Relaxed structures: In2Al4P3As3

In In2Al4P3As3, one In atom in 8 (next to 3 As and 1 P) was replaced by Ga or Ge. All runs used one cell of 48 atoms, in which the atoms and the lattice relaxed.

Ga substituting for In (next to 3 As and 1 P) in In2Al4P3As3 (P3m1), 1 in 8, relaxed in r2SCAN:
{"group": "P3m1", "cell": {"a": 8.038, "c": 19.872}, "sites": [["Al", "1a", 0, 0, 0.3352], ["Al", "1c", "2/3", "1/3", 0.1707], ["Al", "1c", "2/3", "1/3", 0.5001], ["Al", "1c", "2/3", "1/3", 0.8315], ["Al", "3d", 0.0006, 0.5003, 0.3341], ["Al", "3d", 0.1654, 0.3308, 0.1686], ["Al", "3d", 0.1656, 0.3311, 0.8332], ["Al", "3d", 0.1669, 0.3339, 0.5001], ["As", "1a", 0, 0, 0.2114], ["As", "1c", "2/3", "1/3", 0.0485], ["As", "1c", "2/3", "1/3", 0.3756], ["As", "3d", 0.0016, 0.5008, 0.2099], ["As", "3d", 0.1591, 0.3183, 0.045], ["As", "3d", 0.1669, 0.3338, 0.376], ["Ga", "1a", 0, 0, 0.996], ["In", "1a", 0, 0, 0.6645], ["In", "3d", 0.0002, 0.5001, 0.9951], ["In", "3d", 0.0008, 0.5004, 0.6657], ["P", "1a", 0, 0, 0.5358], ["P", "1a", 0, 0, 0.8745], ["P", "1c", "2/3", "1/3", 0.7126], ["P", "3d", 0.0001, 0.5001, 0.5365], ["P", "3d", 0.1658, 0.3317, 0.7138], ["P", "3d", 0.5001, 0.0002, 0.867]]}

Ga substituting for In (next to 3 As and 1 P) in In2Al4P3As3 (P3m1), 1 in 8, relaxed in PBEsol:
{"group": "P3m1", "cell": {"a": 8.023, "c": 19.809}, "sites": [["Al", "1a", 0, 0, 0.3357], ["Al", "1c", "2/3", "1/3", 0.1707], ["Al", "1c", "2/3", "1/3", 0.5007], ["Al", "1c", "2/3", "1/3", 0.8316], ["Al", "3d", 0.0006, 0.5003, 0.3343], ["Al", "3d", 0.1654, 0.3307, 0.1684], ["Al", "3d", 0.1655, 0.3311, 0.8332], ["Al", "3d", 0.167, 0.334, 0.5008], ["As", "1a", 0, 0, 0.2115], ["As", "1c", "2/3", "1/3", 0.048], ["As", "1c", "2/3", "1/3", 0.3759], ["As", "3d", 0.0018, 0.5009, 0.2098], ["As", "3d", 0.1591, 0.3181, 0.0445], ["As", "3d", 0.1669, 0.3339, 0.3764], ["Ga", "1a", 0, 0, 0.9952], ["In", "1a", 0, 0, 0.6645], ["In", "3d", 0.0004, 0.5002, 0.9947], ["In", "3d", 0.0008, 0.5004, 0.6659], ["P", "1a", 0, 0, 0.536], ["P", "1a", 0, 0, 0.8741], ["P", "1c", "2/3", "1/3", 0.7124], ["P", "3d", 0.0001, 0.5, 0.5369], ["P", "3d", 0.1658, 0.3316, 0.7135], ["P", "3d", 0.5001, 0.0002, 0.8667]]}

Ga substituting for In (next to 3 As and 1 P) in In2Al4P3As3 (P3m1), 1 in 8, relaxed in r2SCAN+D3(BJ)-ATM:
{"group": "P3m1", "cell": {"a": 8.008, "c": 19.804}, "sites": [["Al", "1a", 0, 0, 0.3353], ["Al", "1c", "2/3", "1/3", 0.1707], ["Al", "1c", "2/3", "1/3", 0.5001], ["Al", "1c", "2/3", "1/3", 0.8316], ["Al", "3d", 0.0006, 0.5003, 0.3341], ["Al", "3d", 0.1654, 0.3308, 0.1686], ["Al", "3d", 0.1655, 0.331, 0.8333], ["Al", "3d", 0.167, 0.3339, 0.5001], ["As", "1a", 0, 0, 0.2115], ["As", "1c", "2/3", "1/3", 0.0485], ["As", "1c", "2/3", "1/3", 0.3756], ["As", "3d", 0.0016, 0.5008, 0.2099], ["As", "3d", 0.1591, 0.3182, 0.0451], ["As", "3d", 0.1669, 0.3338, 0.376], ["Ga", "1a", 0, 0, 0.9959], ["In", "1a", 0, 0, 0.6643], ["In", "3d", 0.0003, 0.5002, 0.995], ["In", "3d", 0.0008, 0.5004, 0.6656], ["P", "1a", 0, 0, 0.5357], ["P", "1a", 0, 0, 0.8746], ["P", "1c", "2/3", "1/3", 0.7127], ["P", "3d", 0.0001, 0.5001, 0.5365], ["P", "3d", 0.1658, 0.3316, 0.7139], ["P", "3d", 0.5001, 0.0002, 0.867]]}

Ga substituting for In (next to 3 As and 1 P) in In2Al4P3As3 (P3m1), 1 in 8, relaxed in HSE06:
{"group": "P3m1", "cell": {"a": 8.041, "c": 19.858}, "sites": [["Al", "1a", 0, 0, 0.3354], ["Al", "1c", "2/3", "1/3", 0.1707], ["Al", "1c", "2/3", "1/3", 0.5004], ["Al", "1c", "2/3", "1/3", 0.8314], ["Al", "3d", 0.0005, 0.5003, 0.3343], ["Al", "3d", 0.1654, 0.3309, 0.1686], ["Al", "3d", 0.1656, 0.3313, 0.8331], ["Al", "3d", 0.1669, 0.3339, 0.5005], ["As", "1a", 0, 0, 0.2114], ["As", "1c", "2/3", "1/3", 0.0481], ["As", "1c", "2/3", "1/3", 0.3757], ["As", "3d", 0.0016, 0.5008, 0.2099], ["As", "3d", 0.1594, 0.3188, 0.0447], ["As", "3d", 0.1669, 0.3338, 0.3762], ["Ga", "1a", 0, 0, 0.9957], ["In", "1a", 0, 0, 0.6647], ["In", "3d", 0.0002, 0.5001, 0.995], ["In", "3d", 0.0008, 0.5004, 0.6659], ["P", "1a", 0, 0, 0.536], ["P", "1a", 0, 0, 0.874], ["P", "1c", "2/3", "1/3", 0.7124], ["P", "3d", 0.0001, 0.5001, 0.5368], ["P", "3d", 0.1659, 0.3317, 0.7135], ["P", "3d", 0.5001, 0.0002, 0.8669]]}

Ge substituting for In (next to 3 As and 1 P) in In2Al4P3As3 (P3m1), 1 in 8, spin-polarized, relaxed in r2SCAN:
{"group": "P3m1", "cell": {"a": 8.036, "c": 19.958}, "sites": [["Al", "1a", 0, 0, 0.3351], ["Al", "1c", "2/3", "1/3", 0.1717], ["Al", "1c", "2/3", "1/3", 0.5003], ["Al", "1c", "2/3", "1/3", 0.8304], ["Al", "3d", 0.1655, 0.3311, 0.8315], ["Al", "3d", 0.1667, 0.3334, 0.5001], ["Al", "3d", 0.1667, 0.3334, 0.1703], ["Al", "3d", 0.5001, 0.0002, 0.335], ["As", "1a", 0, 0, 0.2114], ["As", "1c", "2/3", "1/3", 0.0492], ["As", "1c", "2/3", "1/3", 0.3764], ["As", "3d", 0.0003, 0.5001, 0.2113], ["As", "3d", 0.1627, 0.3254, 0.0469], ["As", "3d", 0.1667, 0.3335, 0.3763], ["Ge", "1a", 0, 0, 0.9974], ["In", "1a", 0, 0, 0.6646], ["In", "3d", 0.0009, 0.5004, 0.6648], ["In", "3d", 0.5011, 0.0021, 0.9939], ["P", "1a", 0, 0, 0.536], ["P", "1a", 0, 0, 0.87], ["P", "1c", "2/3", "1/3", 0.712], ["P", "3d", 0, 0.5, 0.5363], ["P", "3d", 0.1663, 0.3325, 0.713], ["P", "3d", 0.5, 0.0001, 0.8664]]}

Ge substituting for In (next to 3 As and 1 P) in In2Al4P3As3 (P3m1), 1 in 8, spin-polarized, relaxed in PBEsol:
{"group": "P3m1", "cell": {"a": 8.023, "c": 19.872}, "sites": [["Al", "1a", 0, 0, 0.3353], ["Al", "1c", "2/3", "1/3", 0.1719], ["Al", "1c", "2/3", "1/3", 0.501], ["Al", "1c", "2/3", "1/3", 0.8303], ["Al", "3d", 0.1655, 0.331, 0.832], ["Al", "3d", 0.1667, 0.3333, 0.1698], ["Al", "3d", 0.1668, 0.3336, 0.5007], ["Al", "3d", 0.5001, 0.0001, 0.3352], ["As", "1a", 0, 0, 0.2111], ["As", "1c", "2/3", "1/3", 0.049], ["As", "1c", "2/3", "1/3", 0.3767], ["As", "3d", 0.0007, 0.5003, 0.211], ["As", "3d", 0.1629, 0.3259, 0.0458], ["As", "3d", 0.1668, 0.3335, 0.3765], ["Ge", "1a", 0, 0, 0.997], ["In", "1a", 0, 0, 0.6645], ["In", "3d", 0.0012, 0.5006, 0.6652], ["In", "3d", 0.5014, 0.0029, 0.9932], ["P", "1a", 0, 0, 0.5362], ["P", "1a", 0, 0, 0.8715], ["P", "1c", "2/3", "1/3", 0.7116], ["P", "3d", 0.0001, 0.5001, 0.5367], ["P", "3d", 0.166, 0.3319, 0.7131], ["P", "3d", 0.5001, 0.0002, 0.8659]]}

Ge substituting for In (next to 3 As and 1 P) in In2Al4P3As3 (P3m1), 1 in 8, spin-polarized, relaxed in r2SCAN+D3(BJ)-ATM:
{"group": "P3m1", "cell": {"a": 8.006, "c": 19.888}, "sites": [["Al", "1a", 0, 0, 0.3351], ["Al", "1c", "2/3", "1/3", 0.1718], ["Al", "1c", "2/3", "1/3", 0.5003], ["Al", "1c", "2/3", "1/3", 0.8304], ["Al", "3d", 0.1655, 0.331, 0.8316], ["Al", "3d", 0.1667, 0.3334, 0.1703], ["Al", "3d", 0.1667, 0.3334, 0.5001], ["Al", "3d", 0.5001, 0.0002, 0.335], ["As", "1a", 0, 0, 0.2114], ["As", "1c", "2/3", "1/3", 0.0494], ["As", "1c", "2/3", "1/3", 0.3764], ["As", "3d", 0.0003, 0.5002, 0.2113], ["As", "3d", 0.1627, 0.3254, 0.0469], ["As", "3d", 0.1667, 0.3335, 0.3763], ["Ge", "1a", 0, 0, 0.9974], ["In", "1a", 0, 0, 0.6644], ["In", "3d", 0.001, 0.5005, 0.6647], ["In", "3d", 0.5011, 0.0022, 0.9938], ["P", "1a", 0, 0, 0.536], ["P", "1a", 0, 0, 0.8702], ["P", "1c", "2/3", "1/3", 0.712], ["P", "3d", 0.0001, 0.5, 0.5362], ["P", "3d", 0.1662, 0.3325, 0.7131], ["P", "3d", 0.5, 0.0001, 0.8663]]}
